Relaxed structures: CdSnTe3

The amount of Sb in CdSnTe3 was varied, by putting it in place of one Sn atom in cells of 35 and 20 atoms. In each cell the atoms and the lattice relaxed.

CdSnTe3 (R3m), relaxed in r2SCAN:
{"group": "R3m", "cell": {"a": 4.344, "c": 28.091}, "sites": [["Cd", "3a", 0, 0, 0.4036], ["Sn", "3a", 0, 0, 0.6005], ["Te", "3a", 0, 0, 0.0006], ["Te", "3a", 0, 0, 0.2094], ["Te", "3a", 0, 0, 0.7859]]}

CdSnTe3 (R3m), relaxed in r2SCAN+D3(BJ):
{"group": "R3m", "cell": {"a": 4.314, "c": 27.734}, "sites": [["Cd", "3a", 0, 0, 0.4031], ["Sn", "3a", 0, 0, 0.6003], ["Te", "3a", 0, 0, 0.0012], ["Te", "3a", 0, 0, 0.2085], ["Te", "3a", 0, 0, 0.787]]}

Sb substituting for Sn in CdSnTe3 (R3m), 14.3% Sb, relaxed in r2SCAN:
{"group": "R3", "cell": {"a": 11.507, "c": 28.068}, "sites": [["Cd", "3a", 0, 0, 0.1679], ["Cd", "9b", 0.0464, 0.239, 0.8345], ["Cd", "9b", 0.1417, 0.712, 0.1677], ["Sb", "3a", 0, 0, 0.9719], ["Sn", "9b", 0.0494, 0.2382, 0.6375], ["Sn", "9b", 0.1411, 0.7126, 0.9707], ["Te", "3a", 0, 0, 0.3621], ["Te", "3a", 0, 0, 0.5721], ["Te", "3a", 0, 0, 0.7866], ["Te", "9b", 0.0428, 0.2361, 0.2381], ["Te", "9b", 0.0442, 0.236, 0.4513], ["Te", "9b", 0.0482, 0.2353, 0.0291], ["Te", "9b", 0.134, 0.7173, 0.5695], ["Te", "9b", 0.143, 0.7147, 0.7854], ["Te", "9b", 0.1443, 0.7156, 0.3626]]}

Sb substituting for Sn in CdSnTe3 (R3m), 14.3% Sb, relaxed in PBE:
{"group": "R3", "cell": {"a": 11.607, "c": 27.815}, "sites": [["Cd", "3a", 0, 0, 0.1693], ["Cd", "9b", 0.0463, 0.2382, 0.8356], ["Cd", "9b", 0.1434, 0.7133, 0.1686], ["Sb", "3a", 0, 0, 0.9719], ["Sn", "9b", 0.0489, 0.2385, 0.6382], ["Sn", "9b", 0.1414, 0.7134, 0.9713], ["Te", "3a", 0, 0, 0.3639], ["Te", "3a", 0, 0, 0.57], ["Te", "3a", 0, 0, 0.784], ["Te", "9b", 0.0455, 0.2375, 0.2364], ["Te", "9b", 0.0458, 0.2371, 0.4489], ["Te", "9b", 0.0475, 0.2345, 0.0311], ["Te", "9b", 0.1381, 0.7163, 0.5682], ["Te", "9b", 0.1429, 0.7146, 0.784], ["Te", "9b", 0.1436, 0.715, 0.3647]]}

Sb substituting for Sn in CdSnTe3 (R3m), 14.3% Sb, relaxed in r2SCAN+D3(BJ):
{"group": "R3", "cell": {"a": 11.422, "c": 27.722}, "sites": [["Cd", "3a", 0, 0, 0.2601], ["Cd", "9b", 0.0463, 0.8095, 0.9271], ["Cd", "9b", 0.1413, 0.4285, 0.2601], ["Sb", "3a", 0, 0, 0.4566], ["Sn", "9b", 0.0465, 0.808, 0.1242], ["Sn", "9b", 0.1438, 0.4283, 0.4574], ["Te", "3a", 0, 0, 0.0657], ["Te", "3a", 0, 0, 0.6437], ["Te", "3a", 0, 0, 0.8575], ["Te", "9b", 0.0483, 0.8096, 0.3106], ["Te", "9b", 0.0484, 0.8105, 0.7318], ["Te", "9b", 0.0504, 0.8028, 0.5263], ["Te", "9b", 0.141, 0.4299, 0.8578], ["Te", "9b", 0.1417, 0.4299, 0.6453], ["Te", "9b", 0.1456, 0.4311, 0.065]]}

Sb substituting for Sn in CdSnTe3 (R3m), 25% Sb, relaxed in r2SCAN:
{"group": "R3m", "cell": {"a": 8.703, "c": 28.009}, "sites": [["Cd", "3a", 0, 0, 0.9029], ["Cd", "9b", 0.0021, 0.5011, 0.9033], ["Sb", "3a", 0, 0, 0.0997], ["Sn", "9b", 0.1673, 0.3346, 0.4341], ["Te", "3a", 0, 0, 0.2875], ["Te", "3a", 0, 0, 0.5002], ["Te", "3a", 0, 0, 0.7088], ["Te", "9b", 0.0009, 0.5004, 0.7086], ["Te", "9b", 0.0011, 0.5005, 0.286], ["Te", "9b", 0.0056, 0.5028, 0.5015]]}

Sb substituting for Sn in CdSnTe3 (R3m), 25% Sb, relaxed in PBE:
{"group": "R3m", "cell": {"a": 8.784, "c": 27.765}, "sites": [["Cd", "3a", 0, 0, 0.0976], ["Cd", "9b", 0.1679, 0.3358, 0.4308], ["Sb", "3a", 0, 0, 0.9008], ["Sn", "9b", 0.001, 0.5005, 0.8998], ["Te", "3a", 0, 0, 0.2931], ["Te", "3a", 0, 0, 0.4981], ["Te", "3a", 0, 0, 0.7102], ["Te", "9b", 0.1672, 0.3345, 0.0456], ["Te", "9b", 0.1677, 0.3353, 0.6266], ["Te", "9b", 0.1682, 0.3363, 0.8306]]}

Sb substituting for Sn in CdSnTe3 (R3m), 25% Sb, relaxed in r2SCAN+D3(BJ):
{"group": "R3m", "cell": {"a": 8.641, "c": 27.673}, "sites": [["Cd", "3a", 0, 0, 0.0972], ["Cd", "9b", 0.1678, 0.3356, 0.4306], ["Sb", "3a", 0, 0, 0.9005], ["Sn", "9b", 0.001, 0.5005, 0.8995], ["Te", "3a", 0, 0, 0.2921], ["Te", "3a", 0, 0, 0.4992], ["Te", "3a", 0, 0, 0.7112], ["Te", "9b", 0.167, 0.3341, 0.6256], ["Te", "9b", 0.1675, 0.3349, 0.0463], ["Te", "9b", 0.1691, 0.3382, 0.8312]]}
